Relaxed structures: Ag7In

In Ag7In, every In atom was replaced by Mg, Ga, Cd or Sn. Each began in the structure of Ag7In, and the atoms and the lattice relaxed within its symmetry.

Ag7In (Fmmm), relaxed in r2SCAN+SOC (our DFT code):
{"group": "Fmmm", "cell": {"a": 5.881, "b": 8.251, "c": 11.72}, "sites": [["Ag", "4a", 0, 0, 0], ["Ag", "8i", 0, 0, 0.2489], ["Ag", "16j", 0.25, 0.25, 0.1266], ["In", "4b", 0, 0, 0.5]]}

Ag7In (Fmmm), relaxed in rMS-RPBEl (VASP):
{"group": "Fmmm", "cell": {"a": 5.881, "b": 8.255, "c": 11.714}, "sites": [["Ag", "4a", 0, 0, 0], ["Ag", "8i", 0, 0, 0.2491], ["Ag", "16j", 0.25, 0.25, 0.1263], ["In", "4b", 0, 0, 0.5]]}

Ag7In (Fmmm), relaxed in LDA (SIESTA):
{"group": "Fmmm", "cell": {"a": 5.732, "b": 8.039, "c": 11.469}, "sites": [["Ag", "4a", 0, 0, 0], ["Ag", "8i", 0, 0, 0.2474], ["Ag", "16j", 0.25, 0.25, 0.1271], ["In", "4b", 0, 0, 0.5]]}

Ag7Mg (Fmmm), relaxed in PBEsol (our DFT code):
{"group": "Fmmm", "cell": {"a": 5.711, "b": 8.19, "c": 11.493}, "sites": [["Ag", "4a", 0, 0, 0], ["Ag", "8i", 0, 0, 0.2491], ["Ag", "16j", 0.25, 0.25, 0.1251], ["Mg", "4b", 0, 0, 0.5]]}

Ag7Mg (Fmmm), relaxed in r2SCAN+SOC (our DFT code):
{"group": "Fmmm", "cell": {"a": 5.773, "b": 8.259, "c": 11.638}, "sites": [["Ag", "4a", 0, 0, 0], ["Ag", "8i", 0, 0, 0.2498], ["Ag", "16j", 0.25, 0.25, 0.1249], ["Mg", "4b", 0, 0, 0.5]]}

Ag7Mg (Fmmm), relaxed in rMS-RPBEl (VASP):
{"group": "Fmmm", "cell": {"a": 5.778, "b": 8.281, "c": 11.637}, "sites": [["Ag", "4a", 0, 0, 0], ["Ag", "8i", 0, 0, 0.2492], ["Ag", "16j", 0.25, 0.25, 0.125], ["Mg", "4b", 0, 0, 0.5]]}

Ag7Mg (Fmmm), relaxed in HSE06 (our DFT code):
{"group": "Fmmm", "cell": {"a": 5.852, "b": 8.286, "c": 11.746}, "sites": [["Ag", "4a", 0, 0, 0], ["Ag", "8i", 0, 0, 0.2496], ["Ag", "16j", 0.25, 0.25, 0.1248], ["Mg", "4b", 0, 0, 0.5]]}

Ag7Mg (Fmmm), relaxed in LDA (SIESTA):
{"group": "Fmmm", "cell": {"a": 5.632, "b": 8.086, "c": 11.32}, "sites": [["Ag", "4a", 0, 0, 0], ["Ag", "8i", 0, 0, 0.2488], ["Ag", "16j", 0.25, 0.25, 0.1251], ["Mg", "4b", 0, 0, 0.5]]}

Ag7Ga (Fmmm), relaxed in r2SCAN+SOC (our DFT code):
{"group": "Fmmm", "cell": {"a": 5.792, "b": 8.171, "c": 11.538}, "sites": [["Ag", "4a", 0, 0, 0], ["Ag", "8i", 0, 0, 0.2539], ["Ag", "16j", 0.25, 0.25, 0.1239], ["Ga", "4b", 0, 0, 0.5]]}

Ag7Ga (Fmmm), relaxed in rMS-RPBEl (VASP):
{"group": "Fmmm", "cell": {"a": 5.787, "b": 8.163, "c": 11.545}, "sites": [["Ag", "4a", 0, 0, 0], ["Ag", "8i", 0, 0, 0.2535], ["Ag", "16j", 0.25, 0.25, 0.1238], ["Ga", "4b", 0, 0, 0.5]]}

Ag7Ga (Fmmm), relaxed in LDA (SIESTA):
{"group": "Fmmm", "cell": {"a": 5.637, "b": 8.008, "c": 11.265}, "sites": [["Ag", "4a", 0, 0, 0], ["Ag", "8i", 0, 0, 0.2519], ["Ag", "16j", 0.25, 0.25, 0.1244], ["Ga", "4b", 0, 0, 0.5]]}

Ag7Cd (Fmmm), relaxed in r2SCAN (our DFT code):
{"group": "Fmmm", "cell": {"a": 5.795, "b": 8.317, "c": 11.682}, "sites": [["Ag", "4a", 0, 0, 0], ["Ag", "8i", 0, 0, 0.2489], ["Ag", "16j", 0.25, 0.25, 0.126], ["Cd", "4b", 0, 0, 0.5]]}

Ag7Cd (Fmmm), relaxed in PBEsol (our DFT code):
{"group": "Fmmm", "cell": {"a": 5.73, "b": 8.222, "c": 11.525}, "sites": [["Ag", "4a", 0, 0, 0], ["Ag", "8i", 0, 0, 0.2487], ["Ag", "16j", 0.25, 0.25, 0.126], ["Cd", "4b", 0, 0, 0.5]]}

Ag7Cd (Fmmm), relaxed in r2SCAN+SOC (our DFT code):
{"group": "Fmmm", "cell": {"a": 5.792, "b": 8.315, "c": 11.674}, "sites": [["Ag", "4a", 0, 0, 0], ["Ag", "8i", 0, 0, 0.2489], ["Ag", "16j", 0.25, 0.25, 0.126], ["Cd", "4b", 0, 0, 0.5]]}

Ag7Cd (Fmmm), relaxed in rMS-RPBEl (VASP):
{"group": "Fmmm", "cell": {"a": 5.799, "b": 8.322, "c": 11.671}, "sites": [["Ag", "4a", 0, 0, 0], ["Ag", "8i", 0, 0, 0.2487], ["Ag", "16j", 0.25, 0.25, 0.126], ["Cd", "4b", 0, 0, 0.5]]}

Ag7Cd (Fmmm), relaxed in HSE06 (our DFT code):
{"group": "Fmmm", "cell": {"a": 5.872, "b": 8.324, "c": 11.81}, "sites": [["Ag", "4a", 0, 0, 0], ["Ag", "8i", 0, 0, 0.2489], ["Ag", "16j", 0.25, 0.25, 0.1259], ["Cd", "4b", 0, 0, 0.5]]}

Ag7Cd (Fmmm), relaxed in LDA (SIESTA):
{"group": "Fmmm", "cell": {"a": 5.656, "b": 8.103, "c": 11.352}, "sites": [["Ag", "4a", 0, 0, 0], ["Ag", "8i", 0, 0, 0.2489], ["Ag", "16j", 0.25, 0.25, 0.1259], ["Cd", "4b", 0, 0, 0.5]]}

Ag7Sn (Fmmm), relaxed in r2SCAN (our DFT code):
{"group": "Fmmm", "cell": {"a": 5.845, "b": 8.328, "c": 11.836}, "sites": [["Ag", "4a", 0, 0, 0], ["Ag", "8i", 0, 0, 0.2486], ["Ag", "16j", 0.25, 0.25, 0.1278], ["Sn", "4b", 0, 0, 0.5]]}

Ag7Sn (Fmmm), relaxed in PBEsol (our DFT code):
{"group": "Fmmm", "cell": {"a": 5.78, "b": 8.241, "c": 11.659}, "sites": [["Ag", "4a", 0, 0, 0], ["Ag", "8i", 0, 0, 0.2482], ["Ag", "16j", 0.25, 0.25, 0.1274], ["Sn", "4b", 0, 0, 0.5]]}

Ag7Sn (Fmmm), relaxed in r2SCAN+SOC (our DFT code):
{"group": "Fmmm", "cell": {"a": 5.842, "b": 8.325, "c": 11.829}, "sites": [["Ag", "4a", 0, 0, 0], ["Ag", "8i", 0, 0, 0.2486], ["Ag", "16j", 0.25, 0.25, 0.1278], ["Sn", "4b", 0, 0, 0.5]]}

Ag7Sn (Fmmm), relaxed in rMS-RPBEl (VASP):
{"group": "Fmmm", "cell": {"a": 5.838, "b": 8.33, "c": 11.786}, "sites": [["Ag", "4a", 0, 0, 0], ["Ag", "8i", 0, 0, 0.2491], ["Ag", "16j", 0.25, 0.25, 0.1271], ["Sn", "4b", 0, 0, 0.5]]}

Ag7Sn (Fmmm), relaxed in HSE06 (our DFT code):
{"group": "Fmmm", "cell": {"a": 5.939, "b": 8.305, "c": 11.905}, "sites": [["Ag", "4a", 0, 0, 0], ["Ag", "8i", 0, 0, 0.2496], ["Ag", "16j", 0.25, 0.25, 0.1269], ["Sn", "4b", 0, 0, 0.5]]}

Ag7Sn (Fmmm), relaxed in LDA (SIESTA):
{"group": "Fmmm", "cell": {"a": 5.709, "b": 8.135, "c": 11.518}, "sites": [["Ag", "4a", 0, 0, 0], ["Ag", "8i", 0, 0, 0.2465], ["Ag", "16j", 0.25, 0.25, 0.128], ["Sn", "4b", 0, 0, 0.5]]}

Ag7Cd (Fmmm), held on the lattice of Ag7In, relaxed in r2SCAN (our DFT code):
{"group": "Fmmm", "cell": {"a": 5.884, "b": 8.255, "c": 11.724}, "sites": [["Ag", "4a", 0, 0, 0], ["Ag", "8i", 0, 0, 0.2489], ["Ag", "16j", 0.25, 0.25, 0.1261], ["Cd", "4b", 0, 0, 0.5]]}

Ag7Cd (Fmmm), held on the lattice of Ag7In, relaxed in PBEsol (our DFT code):
{"group": "Fmmm", "cell": {"a": 5.815, "b": 8.16, "c": 11.591}, "sites": [["Ag", "4a", 0, 0, 0], ["Ag", "8i", 0, 0, 0.2487], ["Ag", "16j", 0.25, 0.25, 0.1261], ["Cd", "4b", 0, 0, 0.5]]}

Ag7Cd (Fmmm), held on the lattice of Ag7In, relaxed in r2SCAN+SOC (our DFT code):
{"group": "Fmmm", "cell": {"a": 5.881, "b": 8.251, "c": 11.72}, "sites": [["Ag", "4a", 0, 0, 0], ["Ag", "8i", 0, 0, 0.2489], ["Ag", "16j", 0.25, 0.25, 0.1261], ["Cd", "4b", 0, 0, 0.5]]}

Ag7Cd (Fmmm), held on the lattice of Ag7In, relaxed in rMS-RPBEl (VASP):
{"group": "Fmmm", "cell": {"a": 5.881, "b": 8.255, "c": 11.715}, "sites": [["Ag", "4a", 0, 0, 0], ["Ag", "8i", 0, 0, 0.2488], ["Ag", "16j", 0.25, 0.25, 0.1261], ["Cd", "4b", 0, 0, 0.5]]}

Ag7Cd (Fmmm), held on the lattice of Ag7In, relaxed in HSE06 (our DFT code):
{"group": "Fmmm", "cell": {"a": 5.918, "b": 8.27, "c": 11.883}, "sites": [["Ag", "4a", 0, 0, 0], ["Ag", "8i", 0, 0, 0.2489], ["Ag", "16j", 0.25, 0.25, 0.126], ["Cd", "4b", 0, 0, 0.5]]}

Ag7Cd (Fmmm), held on the lattice of Ag7In, relaxed in LDA (SIESTA):
{"group": "Fmmm", "cell": {"a": 5.732, "b": 8.037, "c": 11.472}, "sites": [["Ag", "4a", 0, 0, 0], ["Ag", "8i", 0, 0, 0.2487], ["Ag", "16j", 0.25, 0.25, 0.1261], ["Cd", "4b", 0, 0, 0.5]]}
